Relaxed structures: LaScC

In LaScC, one La atom in 12 was replaced by Sr, Y or Ba. All runs used one cell of 36 atoms, in which the atoms and the lattice relaxed.

LaScC (Pmmn), relaxed in r2SCAN+D3(BJ)-ATM:
{"group": "Pmmn", "origin": 2, "cell": {"a": 3.547, "b": 4.613, "c": 8.402}, "sites": [["C", "2b", 0.25, 0.75, 0.6045], ["La", "2a", 0.25, 0.25, 0.1793], ["Sc", "2a", 0.25, 0.25, 0.5723]]}

LaScC (Pmmn), relaxed in HSE06:
{"group": "Pmmn", "origin": 2, "cell": {"a": 3.571, "b": 4.605, "c": 8.534}, "sites": [["C", "2b", 0.25, 0.75, 0.6029], ["La", "2a", 0.25, 0.25, 0.1827], ["Sc", "2a", 0.25, 0.25, 0.5702]]}

Sr substituting for La in LaScC (Pmmn), 1 in 12, relaxed in r2SCAN:
{"group": "Amm2", "cell": {"a": 10.727, "b": 9.247, "c": 17.092}, "sites": [["C", "2b", 0.5, 0, 0.3006], ["C", "2b", 0.5, 0, 0.8008], ["C", "4c", 0.1673, 0, 0.3012], ["C", "4c", 0.1753, 0, 0.7991], ["C", "4d", 0, 0.2493, 0.7005], ["C", "8f", 0.3341, 0.2492, 0.1966], ["La", "2a", 0, 0, 0.4078], ["La", "4c", 0.3328, 0, 0.9071], ["La", "4c", 0.3338, 0, 0.4079], ["La", "4e", 0.5, 0.2477, 0.09], ["La", "8f", 0.1663, 0.2448, 0.5928], ["Sc", "2a", 0, 0, 0.215], ["Sc", "2a", 0, 0, 0.7211], ["Sc", "4c", 0.3327, 0, 0.2139], ["Sc", "4c", 0.3352, 0, 0.714], ["Sc", "4e", 0.5, 0.249, 0.2837], ["Sc", "8f", 0.1682, 0.2493, 0.7851], ["Sr", "2a", 0, 0, 0.9219]]}

Sr substituting for La in LaScC (Pmmn), 1 in 12, relaxed in PBEsol:
{"group": "Amm2", "cell": {"a": 10.534, "b": 9.155, "c": 16.741}, "sites": [["C", "2b", 0.5, 0, 0.303], ["C", "2b", 0.5, 0, 0.8023], ["C", "4c", 0.1671, 0, 0.3033], ["C", "4c", 0.1752, 0, 0.801], ["C", "4d", 0, 0.2492, 0.6985], ["C", "8f", 0.3339, 0.2494, 0.1948], ["La", "2a", 0, 0, 0.4088], ["La", "4c", 0.3336, 0, 0.9085], ["La", "4c", 0.3343, 0, 0.4097], ["La", "4e", 0.5, 0.2461, 0.0886], ["La", "8f", 0.166, 0.2443, 0.5914], ["Sc", "2a", 0, 0, 0.2135], ["Sc", "2a", 0, 0, 0.7197], ["Sc", "4c", 0.3328, 0, 0.2128], ["Sc", "4c", 0.3354, 0, 0.7127], ["Sc", "4e", 0.5, 0.2489, 0.285], ["Sc", "8f", 0.1686, 0.2497, 0.7863], ["Sr", "2a", 0, 0, 0.9228]]}

Sr substituting for La in LaScC (Pmmn), 1 in 12, relaxed in r2SCAN+D3(BJ)-ATM:
{"group": "Amm2", "cell": {"a": 10.683, "b": 9.226, "c": 16.904}, "sites": [["C", "2b", 0.5, 0, 0.3009], ["C", "2b", 0.5, 0, 0.8011], ["C", "4c", 0.1673, 0, 0.3014], ["C", "4c", 0.1752, 0, 0.7994], ["C", "4d", 0, 0.2493, 0.7002], ["C", "8f", 0.3341, 0.2493, 0.1963], ["La", "2a", 0, 0, 0.4089], ["La", "4c", 0.3327, 0, 0.9084], ["La", "4c", 0.3338, 0, 0.4091], ["La", "4e", 0.5, 0.2474, 0.0888], ["La", "8f", 0.1662, 0.2446, 0.5917], ["Sc", "2a", 0, 0, 0.2143], ["Sc", "2a", 0, 0, 0.7204], ["Sc", "4c", 0.3327, 0, 0.2132], ["Sc", "4c", 0.3353, 0, 0.7134], ["Sc", "4e", 0.5, 0.249, 0.2844], ["Sc", "8f", 0.1682, 0.2493, 0.7858], ["Sr", "2a", 0, 0, 0.9227]]}

Sr substituting for La in LaScC (Pmmn), 1 in 12, relaxed in HSE06:
{"group": "Amm2", "cell": {"a": 10.75, "b": 9.217, "c": 17.126}, "sites": [["C", "2b", 0.5, 0, 0.3001], ["C", "2b", 0.5, 0, 0.8009], ["C", "4c", 0.1673, 0, 0.3001], ["C", "4c", 0.1756, 0, 0.7984], ["C", "4d", 0, 0.2492, 0.7008], ["C", "8f", 0.3343, 0.2492, 0.1971], ["La", "2a", 0, 0, 0.4077], ["La", "4c", 0.3322, 0, 0.9067], ["La", "4c", 0.3334, 0, 0.4077], ["La", "4e", 0.5, 0.2476, 0.0905], ["La", "8f", 0.1666, 0.2454, 0.5931], ["Sc", "2a", 0, 0, 0.2153], ["Sc", "2a", 0, 0, 0.721], ["Sc", "4c", 0.3326, 0, 0.2142], ["Sc", "4c", 0.3353, 0, 0.7144], ["Sc", "4e", 0.5, 0.249, 0.2836], ["Sc", "8f", 0.1681, 0.249, 0.7849], ["Sr", "2a", 0, 0, 0.9218]]}

Y substituting for La in LaScC (Pmmn), 1 in 12, relaxed in r2SCAN:
{"group": "Amm2", "cell": {"a": 10.671, "b": 9.248, "c": 16.848}, "sites": [["C", "2b", 0.5, 0, 0.3021], ["C", "2b", 0.5, 0, 0.8025], ["C", "4c", 0.1633, 0, 0.8038], ["C", "4c", 0.1659, 0, 0.3022], ["C", "4d", 0, 0.2494, 0.1964], ["C", "8f", 0.3326, 0.2493, 0.6985], ["La", "2a", 0, 0, 0.4111], ["La", "4c", 0.3328, 0, 0.9103], ["La", "4c", 0.3336, 0, 0.4102], ["La", "4e", 0.5, 0.2486, 0.0909], ["La", "8f", 0.1668, 0.2468, 0.089], ["Sc", "2a", 0, 0, 0.2148], ["Sc", "2a", 0, 0, 0.7128], ["Sc", "4c", 0.3323, 0, 0.7146], ["Sc", "4c", 0.333, 0, 0.2147], ["Sc", "4e", 0.5, 0.2498, 0.7864], ["Sc", "8f", 0.1654, 0.2495, 0.7861], ["Y", "2a", 0, 0, 0.9034]]}

Y substituting for La in LaScC (Pmmn), 1 in 12, relaxed in PBEsol:
{"group": "Amm2", "cell": {"a": 10.473, "b": 9.161, "c": 16.499}, "sites": [["C", "2b", 0.5, 0, 0.3045], ["C", "2b", 0.5, 0, 0.8038], ["C", "4c", 0.1641, 0, 0.8053], ["C", "4c", 0.1662, 0, 0.3044], ["C", "4d", 0, 0.2495, 0.1948], ["C", "8f", 0.3328, 0.2496, 0.6965], ["La", "2a", 0, 0, 0.4124], ["La", "4c", 0.3335, 0, 0.4123], ["La", "4c", 0.3338, 0, 0.9117], ["La", "4e", 0.5, 0.2479, 0.0892], ["La", "8f", 0.1666, 0.2462, 0.0876], ["Sc", "2a", 0, 0, 0.2135], ["Sc", "2a", 0, 0, 0.7114], ["Sc", "4c", 0.3324, 0, 0.7131], ["Sc", "4c", 0.3333, 0, 0.2138], ["Sc", "4e", 0.5, 0.2498, 0.7876], ["Sc", "8f", 0.1656, 0.2495, 0.7873], ["Y", "2a", 0, 0, 0.9047]]}

Y substituting for La in LaScC (Pmmn), 1 in 12, relaxed in r2SCAN+D3(BJ)-ATM:
{"group": "Amm2", "cell": {"a": 10.626, "b": 9.227, "c": 16.66}, "sites": [["C", "2b", 0.5, 0, 0.3025], ["C", "2b", 0.5, 0, 0.8028], ["C", "4c", 0.1634, 0, 0.8041], ["C", "4c", 0.1659, 0, 0.3024], ["C", "4d", 0, 0.2494, 0.196], ["C", "8f", 0.3327, 0.2493, 0.6982], ["La", "2a", 0, 0, 0.4124], ["La", "4c", 0.3329, 0, 0.9115], ["La", "4c", 0.3335, 0, 0.4114], ["La", "4e", 0.5, 0.2484, 0.0898], ["La", "8f", 0.1667, 0.2467, 0.0877], ["Sc", "2a", 0, 0, 0.214], ["Sc", "2a", 0, 0, 0.7119], ["Sc", "4c", 0.3323, 0, 0.7138], ["Sc", "4c", 0.3331, 0, 0.2141], ["Sc", "4e", 0.5, 0.2498, 0.7872], ["Sc", "8f", 0.1654, 0.2495, 0.7868], ["Y", "2a", 0, 0, 0.9045]]}

Y substituting for La in LaScC (Pmmn), 1 in 12, relaxed in HSE06:
{"group": "Amm2", "cell": {"a": 10.695, "b": 9.211, "c": 16.903}, "sites": [["C", "2b", 0.5, 0, 0.3013], ["C", "2b", 0.5, 0, 0.8024], ["C", "4c", 0.1632, 0, 0.8038], ["C", "4c", 0.1659, 0, 0.3012], ["C", "4d", 0, 0.2497, 0.1969], ["C", "8f", 0.3326, 0.249, 0.6989], ["La", "2a", 0, 0, 0.4109], ["La", "4c", 0.3326, 0, 0.9096], ["La", "4c", 0.3335, 0, 0.4098], ["La", "4e", 0.5, 0.2477, 0.0913], ["La", "8f", 0.1667, 0.2458, 0.0895], ["Sc", "2a", 0, 0, 0.2152], ["Sc", "2a", 0, 0, 0.713], ["Sc", "4c", 0.3324, 0, 0.7146], ["Sc", "4c", 0.3329, 0, 0.2151], ["Sc", "4e", 0.5, 0.2498, 0.7861], ["Sc", "8f", 0.1653, 0.2495, 0.7859], ["Y", "2a", 0, 0, 0.903]]}

Ba substituting for La in LaScC (Pmmn), 1 in 12, relaxed in r2SCAN:
{"group": "Amm2", "cell": {"a": 10.732, "b": 9.247, "c": 17.208}, "sites": [["Ba", "2a", 0, 0, 0.9292], ["C", "2b", 0.5, 0, 0.3004], ["C", "2b", 0.5, 0, 0.8], ["C", "4c", 0.1682, 0, 0.3011], ["C", "4c", 0.1772, 0, 0.7979], ["C", "4d", 0, 0.2487, 0.7017], ["C", "8f", 0.3344, 0.2489, 0.1961], ["La", "2a", 0, 0, 0.4059], ["La", "4c", 0.3332, 0, 0.9056], ["La", "4c", 0.3339, 0, 0.4073], ["La", "4e", 0.5, 0.2484, 0.0898], ["La", "8f", 0.1665, 0.2436, 0.5943], ["Sc", "2a", 0, 0, 0.2147], ["Sc", "2a", 0, 0, 0.7226], ["Sc", "4c", 0.3327, 0, 0.2138], ["Sc", "4c", 0.3359, 0, 0.7136], ["Sc", "4e", 0.5, 0.249, 0.2827], ["Sc", "8f", 0.1689, 0.2496, 0.7846]]}

Ba substituting for La in LaScC (Pmmn), 1 in 12, relaxed in PBEsol:
{"group": "Amm2", "cell": {"a": 10.525, "b": 9.157, "c": 16.832}, "sites": [["Ba", "2a", 0, 0, 0.9294], ["C", "2b", 0.5, 0, 0.3026], ["C", "2b", 0.5, 0, 0.802], ["C", "4c", 0.1674, 0, 0.3034], ["C", "4c", 0.1761, 0, 0.8001], ["C", "4d", 0, 0.2488, 0.699], ["C", "8f", 0.334, 0.2493, 0.1946], ["La", "2a", 0, 0, 0.4079], ["La", "4c", 0.3333, 0, 0.9073], ["La", "4c", 0.3345, 0, 0.4089], ["La", "4e", 0.5, 0.2466, 0.0886], ["La", "8f", 0.1666, 0.2444, 0.5923], ["Sc", "2a", 0, 0, 0.2136], ["Sc", "2a", 0, 0, 0.7205], ["Sc", "4c", 0.3324, 0, 0.2127], ["Sc", "4c", 0.3358, 0, 0.7123], ["Sc", "4e", 0.5, 0.249, 0.2843], ["Sc", "8f", 0.1689, 0.2499, 0.7859]]}

Ba substituting for La in LaScC (Pmmn), 1 in 12, relaxed in r2SCAN+D3(BJ)-ATM:
{"group": "Amm2", "cell": {"a": 10.685, "b": 9.226, "c": 17.003}, "sites": [["Ba", "2a", 0, 0, 0.9304], ["C", "2b", 0.5, 0, 0.3006], ["C", "2b", 0.5, 0, 0.8004], ["C", "4c", 0.1682, 0, 0.3015], ["C", "4c", 0.177, 0, 0.7983], ["C", "4d", 0, 0.2488, 0.7013], ["C", "8f", 0.3343, 0.249, 0.1958], ["La", "2a", 0, 0, 0.4072], ["La", "4c", 0.3331, 0, 0.907], ["La", "4c", 0.334, 0, 0.4085], ["La", "4e", 0.5, 0.2484, 0.0885], ["La", "8f", 0.1665, 0.2436, 0.5929], ["Sc", "2a", 0, 0, 0.214], ["Sc", "2a", 0, 0, 0.7219], ["Sc", "4c", 0.3325, 0, 0.213], ["Sc", "4c", 0.3359, 0, 0.7129], ["Sc", "4e", 0.5, 0.249, 0.2835], ["Sc", "8f", 0.1688, 0.2496, 0.7854]]}

Ba substituting for La in LaScC (Pmmn), 1 in 12, relaxed in HSE06:
{"group": "Amm2", "cell": {"a": 10.762, "b": 9.22, "c": 17.249}, "sites": [["Ba", "2a", 0, 0, 0.928], ["C", "2b", 0.5, 0, 0.2998], ["C", "2b", 0.5, 0, 0.8], ["C", "4c", 0.1682, 0, 0.3001], ["C", "4c", 0.1777, 0, 0.7969], ["C", "4d", 0, 0.2487, 0.7023], ["C", "8f", 0.3347, 0.2487, 0.1967], ["La", "2a", 0, 0, 0.4055], ["La", "4c", 0.3325, 0, 0.9055], ["La", "4c", 0.3335, 0, 0.407], ["La", "4e", 0.5, 0.2489, 0.0904], ["La", "8f", 0.1669, 0.2426, 0.5947], ["Sc", "2a", 0, 0, 0.2147], ["Sc", "2a", 0, 0, 0.7225], ["Sc", "4c", 0.3327, 0, 0.2141], ["Sc", "4c", 0.3363, 0, 0.7141], ["Sc", "4e", 0.5, 0.2489, 0.2827], ["Sc", "8f", 0.1688, 0.2494, 0.7843]]}
